Relaxed structures: Ta6AlSiC4

In Ta6AlSiC4, one C atom in 16 (site 1 of 2) was replaced by N or O. All runs used one cell of 48 atoms, in which the atoms and the lattice relaxed.

Ta6AlSiC4 (P-6m2), relaxed in r2SCAN:
{"group": "P-6m2", "cell": {"a": 3.109, "c": 18.644}, "sites": [["Al", "1b", 0, 0, 0.5], ["C", "2h", "1/3", "2/3", 0.3141], ["C", "2i", "2/3", "1/3", 0.1739], ["Si", "1a", 0, 0, 0], ["Ta", "2g", 0, 0, 0.2447], ["Ta", "2h", "1/3", "2/3", 0.1064], ["Ta", "2i", "2/3", "1/3", 0.3808]]}

N substituting for C (site 1 of 2) in Ta6AlSiC4 (P-6m2), 1 in 16, relaxed in r2SCAN:
{"group": "P3m1", "cell": {"a": 6.218, "c": 18.625}, "sites": [["Al", "1b", "1/3", "2/3", 0.4999], ["Al", "3d", 0.3336, 0.1668, 0.4998], ["C", "1a", 0, 0, 0.8261], ["C", "1c", "2/3", "1/3", 0.3145], ["C", "1c", "2/3", "1/3", 0.6858], ["C", "3d", 0.1664, 0.3328, 0.3139], ["C", "3d", 0.1667, 0.3334, 0.6858], ["C", "3d", 0.5003, 0.0005, 0.8262], ["C", "3d", 0.5004, 0.0007, 0.174], ["N", "1a", 0, 0, 0.1743], ["Si", "1b", "1/3", "2/3", 0.9998], ["Si", "3d", 0.3321, 0.166, 0.0002], ["Ta", "1a", 0, 0, 0.3802], ["Ta", "1a", 0, 0, 0.6189], ["Ta", "1b", "1/3", "2/3", 0.2445], ["Ta", "1b", "1/3", "2/3", 0.7556], ["Ta", "1c", "2/3", "1/3", 0.1065], ["Ta", "1c", "2/3", "1/3", 0.8938], ["Ta", "3d", 0.0001, 0.5001, 0.6191], ["Ta", "3d", 0.1666, 0.3333, 0.8937], ["Ta", "3d", 0.1684, 0.3369, 0.1063], ["Ta", "3d", 0.333, 0.1665, 0.7554], ["Ta", "3d", 0.3386, 0.1693, 0.2452], ["Ta", "3d", 0.5002, 0.0005, 0.3804]]}

N substituting for C (site 1 of 2) in Ta6AlSiC4 (P-6m2), 1 in 16, relaxed in PBEsol:
{"group": "P3m1", "cell": {"a": 6.186, "c": 18.576}, "sites": [["Al", "1b", "1/3", "2/3", 0.4999], ["Al", "3d", 0.3334, 0.1667, 0.4998], ["C", "1a", 0, 0, 0.8258], ["C", "1c", "2/3", "1/3", 0.3146], ["C", "1c", "2/3", "1/3", 0.6855], ["C", "3d", 0.1665, 0.333, 0.3143], ["C", "3d", 0.1667, 0.3334, 0.6854], ["C", "3d", 0.5002, 0.0004, 0.8259], ["C", "3d", 0.5003, 0.0006, 0.1743], ["N", "1a", 0, 0, 0.1744], ["Si", "1b", "1/3", "2/3", 0], ["Si", "3d", 0.3325, 0.1662, 0.0001], ["Ta", "1a", 0, 0, 0.3801], ["Ta", "1a", 0, 0, 0.6192], ["Ta", "1b", "1/3", "2/3", 0.2448], ["Ta", "1b", "1/3", "2/3", 0.7552], ["Ta", "1c", "2/3", "1/3", 0.1071], ["Ta", "1c", "2/3", "1/3", 0.8931], ["Ta", "3d", 0.0001, 0.5001, 0.6193], ["Ta", "3d", 0.1665, 0.3331, 0.8931], ["Ta", "3d", 0.1677, 0.3355, 0.107], ["Ta", "3d", 0.3331, 0.1665, 0.7551], ["Ta", "3d", 0.3376, 0.1688, 0.2454], ["Ta", "3d", 0.5003, 0.0005, 0.3803]]}

O substituting for C (site 1 of 2) in Ta6AlSiC4 (P-6m2), 1 in 16, relaxed in r2SCAN:
{"group": "P3m1", "cell": {"a": 6.231, "c": 18.588}, "sites": [["Al", "1b", "1/3", "2/3", 0.5003], ["Al", "3d", 0.3332, 0.1666, 0.4997], ["C", "1a", 0, 0, 0.826], ["C", "1c", "2/3", "1/3", 0.3169], ["C", "1c", "2/3", "1/3", 0.6859], ["C", "3d", 0.0006, 0.5003, 0.1734], ["C", "3d", 0.1659, 0.3319, 0.3134], ["C", "3d", 0.1667, 0.3333, 0.6859], ["C", "3d", 0.5, 0.0001, 0.8264], ["O", "1a", 0, 0, 0.1773], ["Si", "1b", "1/3", "2/3", 0.999], ["Si", "3d", 0.3375, 0.1688, 0.0001], ["Ta", "1a", 0, 0, 0.3794], ["Ta", "1a", 0, 0, 0.619], ["Ta", "1b", "1/3", "2/3", 0.2441], ["Ta", "1b", "1/3", "2/3", 0.7562], ["Ta", "1c", "2/3", "1/3", 0.1075], ["Ta", "1c", "2/3", "1/3", 0.8928], ["Ta", "3d", 0.0001, 0.5001, 0.3804], ["Ta", "3d", 0.0002, 0.5001, 0.6193], ["Ta", "3d", 0.1668, 0.3336, 0.8945], ["Ta", "3d", 0.1752, 0.3504, 0.1033], ["Ta", "3d", 0.3328, 0.1664, 0.7554], ["Ta", "3d", 0.3499, 0.175, 0.2468]]}

O substituting for C (site 1 of 2) in Ta6AlSiC4 (P-6m2), 1 in 16, relaxed in PBEsol:
{"group": "P3m1", "cell": {"a": 6.196, "c": 18.556}, "sites": [["Al", "1b", "1/3", "2/3", 0.5002], ["Al", "3d", 0.333, 0.1665, 0.4998], ["C", "1a", 0, 0, 0.8257], ["C", "1c", "2/3", "1/3", 0.3165], ["C", "1c", "2/3", "1/3", 0.6855], ["C", "3d", 0, 0.5, 0.826], ["C", "3d", 0.0005, 0.5003, 0.1741], ["C", "3d", 0.1662, 0.3324, 0.314], ["C", "3d", 0.1667, 0.3333, 0.6855], ["O", "1a", 0, 0, 0.176], ["Si", "1b", "1/3", "2/3", 0.9992], ["Si", "3d", 0.337, 0.1685, 0.0001], ["Ta", "1a", 0, 0, 0.3793], ["Ta", "1a", 0, 0, 0.6191], ["Ta", "1b", "1/3", "2/3", 0.2446], ["Ta", "1b", "1/3", "2/3", 0.7556], ["Ta", "1c", "2/3", "1/3", 0.1082], ["Ta", "1c", "2/3", "1/3", 0.892], ["Ta", "3d", 0.0001, 0.5001, 0.6194], ["Ta", "3d", 0.0002, 0.5001, 0.3804], ["Ta", "3d", 0.1666, 0.3333, 0.8935], ["Ta", "3d", 0.1735, 0.3471, 0.1048], ["Ta", "3d", 0.3328, 0.1664, 0.755], ["Ta", "3d", 0.3476, 0.1738, 0.2469]]}
